Magnetic moments of Eu3Ir4Ge16 (I4/mmm)

The starting structure is that of Ba3Ir4Ge16 (I4/mmm), with Ba replaced by Eu.

Method
VASP relaxed the atoms and the lattice in PBE+U, with PBE PAW potentials (Ge_d, Eu, Ir), a 520 eV cutoff, Gaussian smearing of 0.1 eV, U = 6 eV on Eu f and 4×4×4 k-points along the computed cell's own vectors. The spins are collinear and spin–orbit coupling is left out, so no moment has an orbital part. An atom's moment is the part within a sphere round it, so the atoms' moments needn't add up to the cell's. In a test, a search of spin orders like the one below ended with antiparallel spins for three in four known antiferromagnets, and with parallel ones for seven in eight ferromagnets.

Computing times, on virtual CPUs of a shared server
Method | k-points | Work | Runs | Total CPU time
PBE+U (VASP) | 4×4×4 | 1 cell of 23 atoms, relaxed | 6 | 52 h
A total includes any relaxation, mostly from another method's geometry, and further runs for band edges, spin states, other properties or references, whose cells and meshes can differ.

The PBE+U formation energy is against the pure elements, each relaxed by the same method, and has no fitted corrections. In a test on known compounds, such values lay typically 0.05 eV per atom from measured enthalpies, and over 0.18 in one case of ten. It doesn't show whether the crystal is stable against other compounds.

Results
Property | Method and value
Net spin moment of the 23-atom cell | PBE+U gives 6.85 μB
Formation energy | PBE+U gives −0.339 eV/atom
Volume | PBE+U gives 20.89 Å³ per atom

In PBE+U the state given has antiparallel spins that don't cancel, and no gap or one of under 0.1 eV. Its spins started with sizes of 7 μB on Eu. The crystal was first relaxed from a start with parallel spins, and two other patterns of signs were then tried at that geometry. The lower lay 2 meV per atom of Eu below the first state, so it was relaxed in its turn and is the one given. The first had parallel spins, with a net moment of 20.92 μB for this cell. So small a difference leaves the true order open. The relaxation kept the symmetry of the atoms and their starting spins. Any distortions of under 0.02 Å were then averaged out.

Structure
The crystal is tetragonal (I4/mmm). Its 23-atom cell in extended XYZ format, in Å:
23
Lattice="0 -6.5345 0 -6.5345 0 0 3.2672 -3.2672 -11.2516" pbc="T T T"
Ge -4.948 -4.948 -2.97
Ge -1.587 -1.587 -2.97
Ge -1.587 -4.948 -2.97
Ge -4.948 -1.587 -2.97
Ge 1.681 -4.854 -8.282
Ge -1.681 -8.215 -8.282
Ge -1.681 -4.854 -8.282
Ge 1.681 -8.215 -8.282
Ge -3.267 -5.088 0
Ge -3.267 -1.447 0
Ge -1.447 -3.267 0
Ge -5.088 -3.267 0
Ge 0 -6.534 -4.463
Ge -3.267 -3.267 -6.789
Ge 0 -6.534 -6.913
Ge -3.267 -3.267 -4.339
Eu -3.267 -6.534 -5.626
Eu 0 -3.267 -5.626
Eu 0 0 0
Ir -3.267 -6.534 -2.04
Ir 0 -3.267 -2.04
Ir 0 -3.267 -9.211
Ir -3.267 -6.534 -9.211

Spin moments in μB, in the same order of atoms:
PBE+U: −0.01 −0.01 −0.01 −0.01 −0.01 −0.01 −0.01 −0.01 0.01 0.01 0.01 0.01 −0.02 −0.02 −0.01 −0.01 6.72 6.72 −6.74 −0.01 −0.01 −0.01 −0.01